Orthorhombic LiNiZrO4 from first principles

The starting structure is that of LiFeSnO4 (Pmc21), with Fe replaced by Ni, and Sn replaced by Zr.

Method
VASP relaxed the atoms and the lattice in PBE+U, with PBE PAW potentials (Li_sv, O, Ni_pv, Zr_sv), a 520 eV cutoff, Gaussian smearing of 0.05 eV, U = 6.2 eV on Ni d and 4×4×3 k-points along the computed cell's own vectors. r2SCAN was run once at that geometry, with no U, from the same starting spins. The spins are collinear and spin–orbit coupling is left out, so no moment has an orbital part. An atom's moment is the part within a sphere round it, so the atoms' moments needn't add up to the cell's. In a test, such moments on V to Ni lay typically 0.2 to 0.4 μB from measured ordered moments. In a test, a search of spin orders like the one below ended with antiparallel spins for three in four known antiferromagnets, and with parallel ones for seven in eight ferromagnets.

Computing times, on virtual CPUs of a shared Intel Xeon server
Method | k-points | Work | Runs | Total CPU time
PBE+U (VASP) | 4×4×3 | 1 cell of 28 atoms, relaxed | 30 | 9.3 h
r2SCAN (VASP) | 4×4×3 | 1 cell of 28 atoms, fixed geometry | 1 | 60 min
A total includes any relaxation, mostly from another method's geometry, and further runs for band edges, spin states, other properties or references, whose cells and meshes can differ.

A machine-learned potential finds that the relaxed structure, once disturbed, distorts and gains about 11 meV per atom or more. The PBE+U formation energy is against the pure elements, each relaxed by the same method but with no U on Ni. It includes the fitted corrections of Wang et al. (2021) that the Materials Project uses: −0.687 eV for each O and −2.541 eV for each Ni. In a test on known compounds, such values lay typically 0.05 eV per atom from measured enthalpies, and over 0.18 in one case of ten. It doesn't show whether the crystal is stable against other compounds.

Results
Net spin moment of the 28-atom cell: PBE+U gives 0.00 μB, r2SCAN gives 0.00 μB
Formation energy: PBE+U gives −2.417 eV/atom
Volume: PBE+U gives 10.78 Å³ per atom

In PBE+U the state given has antiparallel spins that cancel, and a gap at the computed k-points. Its spins started with sizes of 1 μB on Ni. The cell was doubled to hold this order. The crystal was first relaxed from a start with parallel spins, and two other patterns of signs were then tried at that geometry. The lower lay 4 meV per atom of Ni below the first state, so it was relaxed in its turn and is the one given. The first had parallel spins, with a net moment of 4.00 μB for this cell. So small a difference leaves the true order open. The relaxation kept the symmetry of the atoms and their starting spins. Any distortions of under 0.02 Å were then averaged out.

Structure
The crystal is orthorhombic (Pmc21). Its 28-atom cell in fractional coordinates:
a, b, c = 5.995, 5.995, 9.305 Å; α, β, γ = 90°, 90°, 115.53°
Li 0.6382 0.8618 0.0098
Li 0.3618 0.1382 0.5098
Li 0.1382 0.3618 0.0098
Li 0.8618 0.6382 0.5098
O 0.9882 0.0118 0.5683
O 0.7565 0.2435 0.7133
O 0.5118 0.4882 0.0683
O 0.7435 0.2565 0.2133
O 0.5441 0.9559 0.4651
O 0.2292 0.2708 0.8148
O 0.7708 0.7292 0.3148
O 0.4559 0.0441 0.9651
O 0.4882 0.5118 0.5683
O 0.2565 0.7435 0.7133
O 0.0118 0.9882 0.0683
O 0.2435 0.7565 0.2133
O 0.0441 0.4559 0.4651
O 0.7292 0.7708 0.8148
O 0.2708 0.2292 0.3148
O 0.9559 0.5441 0.9651
Ni 0.6249 0.8751 0.6471
Ni 0.3751 0.1249 0.1471
Ni 0.1249 0.3751 0.6471
Ni 0.8751 0.6249 0.1471
Zr 0.891 0.109 0.3526
Zr 0.609 0.391 0.8526
Zr 0.391 0.609 0.3526
Zr 0.109 0.891 0.8526

Spin moments in μB, in the same order of atoms:
PBE+U: 0.00 0.00 0.00 0.00 0.00 0.00 0.00 0.00 −0.11 0.06 0.06 −0.11 0.00 0.00 0.00 0.00 0.11 −0.06 −0.06 0.11 1.30 1.30 −1.30 −1.30 0.00 0.00 0.00 0.00
r2SCAN: 0.00 0.00 0.00 0.00 0.00 0.00 0.00 0.00 −0.05 0.03 0.03 −0.05 0.00 0.00 0.00 0.00 0.05 −0.03 −0.03 0.05 0.94 0.94 −0.94 −0.94 0.00 0.00 0.00 0.00